Relaxed structures: BiVO4

Films of BiVO4 with (100) faces were cut to different thicknesses. Each has the bulk's composition, and bare surfaces. The in-plane lattice was held at the bulk's, and all atoms relaxed.

The (100) surface of BiVO4 (I41/amd), 3.7 Å film, relaxed in HSE06:
12
Lattice="7.3109 0 0 0 6.4097 0 0 0 15.6461" pbc="T T F"
O 3.655 5.303 6.523
O 0 5.914 6.523
V 3.655 0.016 7.823
O 2.307 1.041 7.823
O 5.004 1.041 7.823
Bi 0 1.234 7.823
Bi 3.655 3.573 7.823
O 1.348 3.766 7.823
O 5.963 3.766 7.823
V 0 4.792 7.823
O 3.655 5.303 9.123
O 0 5.914 9.123

The (100) surface of BiVO4 (I41/amd), 3.7 Å film, relaxed in PBEsol:
12
Lattice="7.3038 0 0 0 6.4048 0 0 0 15.6461" pbc="T T F"
O 3.652 5.284 6.51
O 0 5.924 6.51
O 2.304 1.06 7.823
O 5 1.06 7.823
Bi 0 1.276 7.823
Bi 3.652 3.528 7.823
O 1.348 3.744 7.823
O 5.956 3.744 7.823
V 0 4.805 7.823
V 3.652 6.404 7.823
O 3.652 5.284 9.136
O 0 5.924 9.136

The (100) surface of BiVO4 (I41/amd), 3.7 Å film, relaxed in r2SCAN:
12
Lattice="7.3032 0 0 0 6.4415 0 0 0 15.6461" pbc="T T F"
O 3.652 5.316 6.514
O 0 5.957 6.514
V 3.652 0.002 7.823
O 2.299 1.047 7.823
O 5.004 1.047 7.823
Bi 0 1.259 7.823
Bi 3.652 3.573 7.823
O 1.353 3.784 7.823
O 5.951 3.784 7.823
V 0 4.83 7.823
O 3.652 5.316 9.132
O 0 5.957 9.132

The (100) surface of BiVO4 (I41/amd), 3.7 Å film, relaxed in r2SCAN+D3(BJ)-ATM:
12
Lattice="7.2824 0 0 0 6.4334 0 0 0 15.6461" pbc="T T F"
O 3.641 5.305 6.514
O 0 5.954 6.514
O 2.292 1.046 7.823
O 4.99 1.046 7.823
Bi 0 1.266 7.823
Bi 3.641 3.559 7.823
O 1.349 3.779 7.823
O 5.933 3.779 7.823
V 0 4.829 7.823
V 3.641 6.43 7.823
O 3.641 5.305 9.132
O 0 5.954 9.132

The (100) surface of BiVO4 (I41/amd), 7.3 Å film, relaxed in HSE06:
24
Lattice="7.3109 0 0 0 6.4097 0 0 0 19.298" pbc="T T F"
O 3.655 5.431 6.579
O 0 5.786 6.579
V 3.655 0.017 7.857
O 2.329 1.096 7.889
O 4.982 1.096 7.889
O 1.327 3.712 7.889
O 5.984 3.712 7.889
V 0 4.79 7.857
Bi 0 1.53 7.958
Bi 3.655 3.277 7.958
O 3.655 5.221 9.178
O 0 5.996 9.178
O 0 2.017 10.12
O 3.655 2.791 10.12
Bi 0 0.073 11.34
Bi 3.655 4.735 11.34
O 2.329 0.507 11.409
O 4.982 0.507 11.409
V 3.655 1.585 11.441
V 0 3.222 11.441
O 1.327 4.3 11.409
O 5.984 4.3 11.409
O 0 2.227 12.719
O 3.655 2.581 12.719

The (100) surface of BiVO4 (I41/amd), 7.3 Å film, relaxed in PBEsol:
24
Lattice="7.3038 0 0 0 6.4048 0 0 0 19.298" pbc="T T F"
O 3.652 5.371 6.566
O 0 5.837 6.566
V 3.652 0.004 7.844
V 0 4.8 7.844
O 2.321 1.099 7.855
O 4.983 1.099 7.855
Bi 0 1.531 7.933
Bi 3.652 3.273 7.933
O 1.331 3.704 7.855
O 5.973 3.704 7.855
O 3.652 5.229 9.182
O 0 5.979 9.182
O 0 2.027 10.116
O 3.652 2.777 10.116
Bi 0 0.071 11.365
O 2.321 0.502 11.443
O 4.983 0.502 11.443
O 1.331 4.302 11.443
O 5.973 4.302 11.443
Bi 3.652 4.733 11.365
V 3.652 1.597 11.454
V 0 3.206 11.454
O 0 2.169 12.732
O 3.652 2.635 12.732

The (100) surface of BiVO4 (I41/amd), 7.3 Å film, relaxed in r2SCAN:
24
Lattice="7.3032 0 0 0 6.4415 0 0 0 19.298" pbc="T T F"
O 3.652 5.445 6.578
O 0 5.828 6.578
V 3.652 0.012 7.868
O 2.317 1.1 7.9
O 4.986 1.1 7.9
Bi 0 1.531 7.941
Bi 3.652 3.301 7.941
O 1.335 3.732 7.9
O 5.969 3.732 7.9
V 0 4.819 7.868
O 3.652 5.244 9.189
O 0 6.029 9.189
O 0 2.023 10.109
O 3.652 2.808 10.109
Bi 0 0.08 11.357
O 2.317 0.511 11.398
O 4.986 0.511 11.398
V 3.652 1.598 11.43
V 0 3.233 11.43
O 1.335 4.32 11.398
O 5.969 4.32 11.398
Bi 3.652 4.751 11.357
O 0 2.224 12.72
O 3.652 2.607 12.72

The (100) surface of BiVO4 (I41/amd), 7.3 Å film, relaxed in r2SCAN+D3(BJ)-ATM:
24
Lattice="7.2824 0 0 0 6.4334 0 0 0 19.298" pbc="T T F"
O 3.641 5.445 6.578
O 0 5.813 6.578
V 3.641 0.011 7.873
O 2.309 1.102 7.91
O 4.973 1.102 7.91
Bi 0 1.54 7.945
Bi 3.641 3.285 7.945
O 1.332 3.723 7.91
O 5.951 3.723 7.91
V 0 4.814 7.873
O 3.641 5.235 9.19
O 0 6.024 9.19
O 0 2.018 10.108
O 3.641 2.807 10.108
Bi 0 0.068 11.353
O 2.309 0.507 11.388
O 4.973 0.507 11.388
V 3.641 1.597 11.424
V 0 3.228 11.424
O 1.332 4.318 11.388
O 5.951 4.318 11.388
Bi 3.641 4.757 11.353
O 0 2.229 12.72
O 3.641 2.596 12.72

The (100) surface of BiVO4 (I41/amd), 11.0 Å film, relaxed in HSE06:
36
Lattice="7.3109 0 0 0 6.4097 0 0 0 22.9498" pbc="T T F"
O 3.655 5.365 6.557
O 0 5.852 6.557
V 3.655 0.012 7.815
O 2.318 1.067 7.834
O 4.993 1.067 7.834
O 1.337 3.741 7.834
O 5.974 3.741 7.834
V 0 4.796 7.815
Bi 0 1.437 7.919
Bi 3.655 3.37 7.919
O 3.655 5.247 9.148
O 0 5.97 9.148
O 0 2.116 10.153
O 3.655 2.691 10.153
O 2.349 0.532 11.475
O 4.962 0.532 11.475
V 3.655 1.615 11.475
V 0 3.192 11.475
O 1.307 4.276 11.475
O 6.004 4.276 11.475
Bi 3.655 4.836 11.475
Bi 0 6.381 11.475
O 0 2.116 12.797
O 3.655 2.691 12.797
O 3.655 5.247 13.802
O 0 5.97 13.802
Bi 0 1.437 15.031
Bi 3.655 3.37 15.031
V 3.655 0.012 15.135
O 2.318 1.067 15.116
O 4.993 1.067 15.116
O 1.337 3.741 15.116
O 5.974 3.741 15.116
V 0 4.796 15.135
O 3.655 5.365 16.393
O 0 5.852 16.393

The (100) surface of BiVO4 (I41/amd), 11.0 Å film, relaxed in PBEsol:
36
Lattice="7.3038 0 0 0 6.4048 0 0 0 22.9498" pbc="T T F"
O 3.652 5.333 6.548
O 0 5.875 6.548
V 3.652 0.001 7.815
O 2.315 1.087 7.823
O 4.989 1.087 7.823
O 1.337 3.716 7.823
O 5.967 3.716 7.823
V 0 4.802 7.815
Bi 0 1.475 7.913
Bi 3.652 3.328 7.913
O 3.652 5.248 9.159
O 0 5.96 9.159
O 0 2.108 10.144
O 3.652 2.695 10.144
O 2.334 0.521 11.475
O 4.969 0.521 11.475
V 3.652 1.611 11.475
V 0 3.193 11.475
O 1.317 4.283 11.475
O 5.986 4.283 11.475
Bi 3.652 4.83 11.475
Bi 0 6.378 11.475
O 0 2.108 12.806
O 3.652 2.695 12.806
O 3.652 5.248 13.791
O 0 5.96 13.791
Bi 0 1.475 15.037
Bi 3.652 3.328 15.037
V 3.652 0.001 15.135
O 2.315 1.087 15.127
O 4.989 1.087 15.127
O 1.337 3.716 15.127
O 5.967 3.716 15.127
V 0 4.802 15.135
O 3.652 5.333 16.401
O 0 5.875 16.401

The (100) surface of BiVO4 (I41/amd), 11.0 Å film, relaxed in r2SCAN:
36
Lattice="7.3032 0 0 0 6.4415 0 0 0 22.9498" pbc="T T F"
O 3.652 5.39 6.555
O 0 5.882 6.555
V 3.652 0.005 7.829
V 0 4.826 7.829
O 2.309 1.078 7.855
O 4.995 1.078 7.855
Bi 0 1.464 7.918
Bi 3.652 3.367 7.918
O 1.343 3.753 7.855
O 5.96 3.753 7.855
O 3.652 5.264 9.16
O 0 6.009 9.16
O 0 2.124 10.143
O 3.652 2.707 10.143
O 2.336 0.531 11.475
O 4.967 0.531 11.475
V 3.652 1.622 11.475
V 0 3.209 11.475
O 1.315 4.3 11.475
O 5.988 4.3 11.475
Bi 3.652 4.855 11.475
Bi 0 6.417 11.475
O 0 2.124 12.807
O 3.652 2.707 12.807
O 3.652 5.264 13.79
O 0 6.009 13.79
Bi 0 1.464 15.032
Bi 3.652 3.367 15.032
V 3.652 0.005 15.121
O 2.309 1.078 15.094
O 4.995 1.078 15.094
O 1.343 3.753 15.094
O 5.96 3.753 15.094
V 0 4.826 15.121
O 3.652 5.39 16.395
O 0 5.882 16.395

The (100) surface of BiVO4 (I41/amd), 11.0 Å film, relaxed in r2SCAN+D3(BJ)-ATM:
36
Lattice="7.2824 0 0 0 6.4334 0 0 0 22.9498" pbc="T T F"
O 3.641 5.387 6.563
O 0 5.872 6.563
V 3.641 0.003 7.84
V 0 4.822 7.84
O 2.301 1.078 7.871
O 4.982 1.078 7.871
Bi 0 1.471 7.925
Bi 3.641 3.354 7.925
O 1.34 3.747 7.871
O 5.942 3.747 7.871
O 3.641 5.253 9.167
O 0 6.006 9.167
O 0 2.122 10.144
O 3.641 2.703 10.144
O 2.327 0.529 11.475
O 4.955 0.529 11.475
V 3.641 1.62 11.475
V 0 3.205 11.475
O 1.314 4.296 11.475
O 5.969 4.296 11.475
Bi 3.641 4.847 11.475
Bi 0 6.411 11.475
O 0 2.122 12.806
O 3.641 2.703 12.806
O 3.641 5.253 13.783
O 0 6.006 13.783
Bi 0 1.471 15.024
Bi 3.641 3.354 15.024
V 3.641 0.003 15.11
O 2.301 1.078 15.079
O 4.982 1.078 15.079
O 1.34 3.747 15.079
O 5.942 3.747 15.079
V 0 4.822 15.11
O 3.641 5.387 16.387
O 0 5.872 16.387
